Crystal record: CoCu4Al5 (C2/m)

The starting structure is that of AlCu (C2/m), with 1/5 of the Cu replaced by Co in one ordered arrangement.

Method
r2SCAN: meta-GGA DFT (our DFT code), gave the structure
HSE06: hybrid DFT (our DFT code), relaxed for itself
PBEsol: plane-wave DFT (our DFT code), relaxed for itself

Computing times, on virtual CPUs of a shared AMD EPYC server
Method | k-points | One run
r2SCAN (our DFT code) | 8×8×8 | 2.6 min on 1 CPU
PBEsol (our DFT code) | 8×8×8 | 98 s on 1 CPU
SCAN+rVV10 (VASP) | 8×8×8 | not given
r2SCAN (our DFT code, second run) | 8×8×8 | 98 s on 1 CPU
HISS (our DFT code) | 8×8×8 | 70 s on 12 CPUs
HSE06 (our DFT code) | 8×8×8 | 70 s on 12 CPUs
One run is the wall time to compute the 10-atom cell from scratch, at fixed geometry with those k-points, plus any analysis of its bands, orbitals and charges, which differs between methods.

The properties listed below are for a state with no moment on Co. HSE06 tends to make a metal's bands too wide and its moments too large, so a GGA is often nearer to measurement. The density of states is a broadened average over interpolated bands, and can be 20% or more from the value at the Fermi level itself.

Structure
The crystal is monoclinic (C2/m). Its primitive cell in JSON:
{"lattice_angstrom": [[0.0, -3.9975, 0.0], [-5.9531, 1.9987, -0.1431], [-2.1802, 1.9987, -5.6691]], "species": ["Al", "Al", "Al", "Al", "Al", "Co", "Cu", "Cu", "Cu", "Cu"], "fractional": [[0.5, 0.5, 0.5], [0.1449, 0.4394, 0.8503], [0.8551, 0.5606, 0.1497], [0.3818, 0.9782, 0.7855], [0.6182, 0.0218, 0.2145], [0.0, 0.0, 0.0], [0.2605, 0.2423, 0.2787], [0.7395, 0.7577, 0.7213], [0.1144, 0.7812, 0.4476], [0.8856, 0.2188, 0.5524]]}

Stability
At 0 K, PBEsol finds no imaginary vibration at the zone centre.

Properties
Property | r2SCAN | HSE06 | PBEsol
Formation energy (eV/atom) | −0.254 | −0.212 | −0.280
Volume per atom (Å³) | 13.37 | 13.55 | 13.30
Bulk modulus (GPa) | 135 | n/a | 134
Density of states at E_F (states/eV per atom) | 0.32 | 0.25 | 0.33

It has no band gap in r2SCAN. It has none in HISS or HSE06 either.